Relaxed structures: AlP

In AlP, a fraction x of the Al atoms was replaced by B. Every composition used one cell of 8 atoms with 4 of these sites, and the atoms and the lattice relaxed.

Al3BP4 (P-43m), relaxed in PBE (VASP):
{"group": "P-43m", "cell": {"a": 5.275}, "sites": [["Al", "3c", 0, 0.5, 0.5], ["B", "1a", 0, 0, 0], ["P", "4e", 0.2259, 0.2259, 0.7741]]}

AlBP2 (P-4m2), relaxed in PBE (VASP):
{"group": "P-4m2", "cell": {"a": 3.497, "c": 5.238}, "sites": [["Al", "1c", 0.5, 0.5, 0.5], ["B", "1a", 0, 0, 0], ["P", "2g", 0, 0.5, 0.2078]]}

AlB3P4 (P-43m), relaxed in PBE (VASP):
{"group": "P-43m", "cell": {"a": 4.814}, "sites": [["Al", "1b", 0.5, 0.5, 0.5], ["B", "3d", 0, 0, 0.5], ["P", "4e", 0.2316, 0.2316, 0.2316]]}
